Relaxed structures: La2PdCuGe2

Hydrostatic pressure was applied to La2PdCuGe2. The atoms and the lattice relaxed at each pressure.

La2PdCuGe2 (P-6m2), relaxed in optPBE-vdW (VASP):
{"group": "P-6m2", "cell": {"a": 4.362, "c": 8.399}, "sites": [["Cu", "1f", "2/3", "1/3", 0.5], ["Ge", "1d", "1/3", "2/3", 0.5], ["Ge", "1e", "2/3", "1/3", 0], ["La", "2g", 0, 0, 0.2491], ["Pd", "1c", "1/3", "2/3", 0]]}

La2PdCuGe2 (P-6m2), relaxed in rev-vdW-DF2 (CP2K):
{"group": "P-6m2", "cell": {"a": 4.363, "c": 8.373}, "sites": [["Cu", "1f", "2/3", "1/3", 0.5], ["Ge", "1d", "1/3", "2/3", 0.5], ["Ge", "1e", "2/3", "1/3", 0], ["La", "2g", 0, 0, 0.2489], ["Pd", "1c", "1/3", "2/3", 0]]}

La2PdCuGe2 (P-6m2), at 1.5 GPa, relaxed in r2SCAN (our DFT code):
{"group": "P-6m2", "cell": {"a": 4.294, "c": 8.38}, "sites": [["Cu", "1f", "2/3", "1/3", 0.5], ["Ge", "1d", "1/3", "2/3", 0.5], ["Ge", "1e", "2/3", "1/3", 0], ["La", "2g", 0, 0, 0.2497], ["Pd", "1c", "1/3", "2/3", 0]]}

La2PdCuGe2 (P-6m2), at 1.5 GPa, relaxed in PBEsol (our DFT code):
{"group": "P-6m2", "cell": {"a": 4.267, "c": 8.182}, "sites": [["Cu", "1f", "2/3", "1/3", 0.5], ["Ge", "1d", "1/3", "2/3", 0.5], ["Ge", "1e", "2/3", "1/3", 0], ["La", "2g", 0, 0, 0.2503], ["Pd", "1c", "1/3", "2/3", 0]]}

La2PdCuGe2 (P-6m2), at 1.5 GPa, relaxed in optPBE-vdW (VASP):
{"group": "P-6m2", "cell": {"a": 4.344, "c": 8.313}, "sites": [["Cu", "1f", "2/3", "1/3", 0.5], ["Ge", "1d", "1/3", "2/3", 0.5], ["Ge", "1e", "2/3", "1/3", 0], ["La", "2g", 0, 0, 0.2496], ["Pd", "1c", "1/3", "2/3", 0]]}

La2PdCuGe2 (P-6m2), at 1.5 GPa, relaxed in r2SCAN+SOC (our DFT code):
{"group": "P-6m2", "cell": {"a": 4.292, "c": 8.389}, "sites": [["Cu", "1f", "2/3", "1/3", 0.5], ["Ge", "1d", "1/3", "2/3", 0.5], ["Ge", "1e", "2/3", "1/3", 0], ["La", "2g", 0, 0, 0.2496], ["Pd", "1c", "1/3", "2/3", 0]]}

La2PdCuGe2 (P-6m2), at 1.5 GPa, relaxed in HSE06 (our DFT code):
{"group": "P-6m2", "cell": {"a": 4.311, "c": 8.335}, "sites": [["Cu", "1f", "2/3", "1/3", 0.5], ["Ge", "1d", "1/3", "2/3", 0.5], ["Ge", "1e", "2/3", "1/3", 0], ["La", "2g", 0, 0, 0.2495], ["Pd", "1c", "1/3", "2/3", 0]]}

La2PdCuGe2 (P-6m2), at 3 GPa, relaxed in r2SCAN (our DFT code):
{"group": "P-6m2", "cell": {"a": 4.277, "c": 8.31}, "sites": [["Cu", "1f", "2/3", "1/3", 0.5], ["Ge", "1d", "1/3", "2/3", 0.5], ["Ge", "1e", "2/3", "1/3", 0], ["La", "2g", 0, 0, 0.2501], ["Pd", "1c", "1/3", "2/3", 0]]}

La2PdCuGe2 (P-6m2), at 3 GPa, relaxed in PBEsol (our DFT code):
{"group": "P-6m2", "cell": {"a": 4.254, "c": 8.097}, "sites": [["Cu", "1f", "2/3", "1/3", 0.5], ["Ge", "1d", "1/3", "2/3", 0.5], ["Ge", "1e", "2/3", "1/3", 0], ["La", "2g", 0, 0, 0.2508], ["Pd", "1c", "1/3", "2/3", 0]]}

La2PdCuGe2 (P-6m2), at 3 GPa, relaxed in optPBE-vdW (VASP):
{"group": "P-6m2", "cell": {"a": 4.327, "c": 8.231}, "sites": [["Cu", "1f", "2/3", "1/3", 0.5], ["Ge", "1d", "1/3", "2/3", 0.5], ["Ge", "1e", "2/3", "1/3", 0], ["La", "2g", 0, 0, 0.2501], ["Pd", "1c", "1/3", "2/3", 0]]}

La2PdCuGe2 (P-6m2), at 3 GPa, relaxed in r2SCAN+SOC (our DFT code):
{"group": "P-6m2", "cell": {"a": 4.275, "c": 8.319}, "sites": [["Cu", "1f", "2/3", "1/3", 0.5], ["Ge", "1d", "1/3", "2/3", 0.5], ["Ge", "1e", "2/3", "1/3", 0], ["La", "2g", 0, 0, 0.25], ["Pd", "1c", "1/3", "2/3", 0]]}

La2PdCuGe2 (P-6m2), at 3 GPa, relaxed in HSE06 (our DFT code):
{"group": "P-6m2", "cell": {"a": 4.295, "c": 8.256}, "sites": [["Cu", "1f", "2/3", "1/3", 0.5], ["Ge", "1d", "1/3", "2/3", 0.5], ["Ge", "1e", "2/3", "1/3", 0], ["La", "2g", 0, 0, 0.2502], ["Pd", "1c", "1/3", "2/3", 0]]}

La2PdCuGe2 (P-6m2), at 6 GPa, relaxed in r2SCAN (our DFT code):
{"group": "P-6m2", "cell": {"a": 4.25, "c": 8.173}, "sites": [["Cu", "1f", "2/3", "1/3", 0.5], ["Ge", "1d", "1/3", "2/3", 0.5], ["Ge", "1e", "2/3", "1/3", 0], ["La", "2g", 0, 0, 0.251], ["Pd", "1c", "1/3", "2/3", 0]]}

La2PdCuGe2 (P-6m2), at 6 GPa, relaxed in PBEsol (our DFT code):
{"group": "P-6m2", "cell": {"a": 4.234, "c": 7.936}, "sites": [["Cu", "1f", "2/3", "1/3", 0.5], ["Ge", "1d", "1/3", "2/3", 0.5], ["Ge", "1e", "2/3", "1/3", 0], ["La", "2g", 0, 0, 0.2514], ["Pd", "1c", "1/3", "2/3", 0]]}

La2PdCuGe2 (P-6m2), at 6 GPa, relaxed in optPBE-vdW (VASP):
{"group": "P-6m2", "cell": {"a": 4.3, "c": 8.069}, "sites": [["Cu", "1f", "2/3", "1/3", 0.5], ["Ge", "1d", "1/3", "2/3", 0.5], ["Ge", "1e", "2/3", "1/3", 0], ["La", "2g", 0, 0, 0.251], ["Pd", "1c", "1/3", "2/3", 0]]}

La2PdCuGe2 (P-6m2), at 6 GPa, relaxed in LDA (Quantum ESPRESSO):
{"group": "P-6m2", "cell": {"a": 4.198, "c": 7.881}, "sites": [["Cu", "1f", "2/3", "1/3", 0.5], ["Ge", "1d", "1/3", "2/3", 0.5], ["Ge", "1e", "2/3", "1/3", 0], ["La", "2g", 0, 0, 0.2517], ["Pd", "1c", "1/3", "2/3", 0]]}

La2PdCuGe2 (P-6m2), at 6 GPa, relaxed in r2SCAN+SOC (our DFT code):
{"group": "P-6m2", "cell": {"a": 4.247, "c": 8.182}, "sites": [["Cu", "1f", "2/3", "1/3", 0.5], ["Ge", "1d", "1/3", "2/3", 0.5], ["Ge", "1e", "2/3", "1/3", 0], ["La", "2g", 0, 0, 0.2508], ["Pd", "1c", "1/3", "2/3", 0]]}

La2PdCuGe2 (P-6m2), at 6 GPa, relaxed in HSE06 (our DFT code):
{"group": "P-6m2", "cell": {"a": 4.271, "c": 8.094}, "sites": [["Cu", "1f", "2/3", "1/3", 0.5], ["Ge", "1d", "1/3", "2/3", 0.5], ["Ge", "1e", "2/3", "1/3", 0], ["La", "2g", 0, 0, 0.2519], ["Pd", "1c", "1/3", "2/3", 0]]}

La2PdCuGe2 (P-6m2), at 6 GPa, relaxed in rev-vdW-DF2 (CP2K):
{"group": "P-6m2", "cell": {"a": 4.305, "c": 8.044}, "sites": [["Cu", "1f", "2/3", "1/3", 0.5], ["Ge", "1d", "1/3", "2/3", 0.5], ["Ge", "1e", "2/3", "1/3", 0], ["La", "2g", 0, 0, 0.2504], ["Pd", "1c", "1/3", "2/3", 0]]}
